Relaxed structures: LaO3

Films of LaO3 with (001) faces were cut to different thicknesses. Each has the bulk's composition, and bare surfaces. The in-plane lattice was held at the bulk's, and all atoms relaxed.

The (001) surface of LaO3 (Cmcm), 4.2 Å film, relaxed in r2SCAN:
8
Lattice="6.5984 -0.0026 0 -1.2584 3.8786 0 0 0 15.0766" pbc="T T F"
O 3.228 1.047 6.547
O -0.042 1.44 6.519
O -0.447 2.689 6.519
La 3.564 3.3 6.818
La 1.776 0.576 8.259
O 2.112 2.829 8.53
O 5.787 1.187 8.558
O 5.382 2.436 8.558

The (001) surface of LaO3 (Cmcm), 4.2 Å film, relaxed in PBEsol:
8
Lattice="6.5554 0 0 -1.2487 3.8486 0 0 0 15.0766" pbc="T T F"
O -0.041 1.424 6.53
O -0.445 2.672 6.53
O 3.201 1.039 6.554
La 3.544 3.277 6.826
La 1.762 0.572 8.25
O 5.752 1.177 8.546
O 5.347 2.424 8.546
O 2.106 2.81 8.523

The (001) surface of LaO3 (Cmcm), 6.2 Å film, relaxed in r2SCAN:
12
Lattice="6.5984 -0.0026 0 -1.2584 3.8786 0 0 0 17.1531" pbc="T T F"
O -0.015 1.445 6.481
O -0.422 2.7 6.481
O 3.219 1.044 6.595
La 3.517 3.285 6.649
La 1.787 0.58 8.577
O 5.669 1.144 8.577
O 5.261 2.402 8.577
O 2.253 2.875 8.577
La 3.517 3.285 10.504
O 3.219 1.044 10.558
O -0.015 1.445 10.672
O -0.422 2.7 10.672

The (001) surface of LaO3 (Cmcm), 6.2 Å film, relaxed in PBEsol:
12
Lattice="6.5554 0 0 -1.2487 3.8486 0 0 0 17.1531" pbc="T T F"
O -0.026 1.425 6.49
O -0.433 2.68 6.49
O 3.194 1.036 6.625
La 3.504 3.264 6.669
La 1.783 0.578 8.577
O 5.646 1.139 8.577
O 5.239 2.393 8.577
O 2.252 2.857 8.577
O 3.194 1.036 10.528
La 3.504 3.264 10.484
O -0.026 1.425 10.664
O -0.433 2.68 10.664

The (001) surface of LaO3 (Cmcm), 8.3 Å film, relaxed in r2SCAN:
16
Lattice="6.5984 -0.0026 0 -1.2584 3.8786 0 0 0 19.2297" pbc="T T F"
O 0.089 1.484 6.42
O -0.315 2.73 6.42
O 3.293 1.068 6.561
La 3.632 3.322 6.667
La 1.891 0.613 8.414
O 5.82 1.193 8.393
O 5.412 2.451 8.393
O 2.354 2.907 8.586
O 2.986 0.969 10.644
O -0.072 1.425 10.837
O -0.48 2.683 10.837
La 3.449 3.263 10.815
La 1.708 0.554 12.562
O 2.047 2.808 12.669
O 5.655 1.146 12.81
O 5.251 2.392 12.81

The (001) surface of LaO3 (Cmcm), 8.3 Å film, relaxed in PBEsol:
16
Lattice="6.5554 0 0 -1.2487 3.8486 0 0 0 19.2297" pbc="T T F"
O 0.178 1.495 6.43
O -0.227 2.743 6.43
O 3.368 1.093 6.571
La 3.714 3.332 6.69
La 1.953 0.633 8.371
O 5.877 1.216 8.393
O 5.471 2.466 8.393
O 2.424 2.913 8.587
O 2.883 0.935 10.642
O -0.164 1.383 10.837
O -0.57 2.633 10.837
La 3.354 3.215 10.858
La 1.593 0.517 12.539
O 1.939 2.756 12.659
O 5.533 1.105 12.8
O 5.128 2.354 12.8
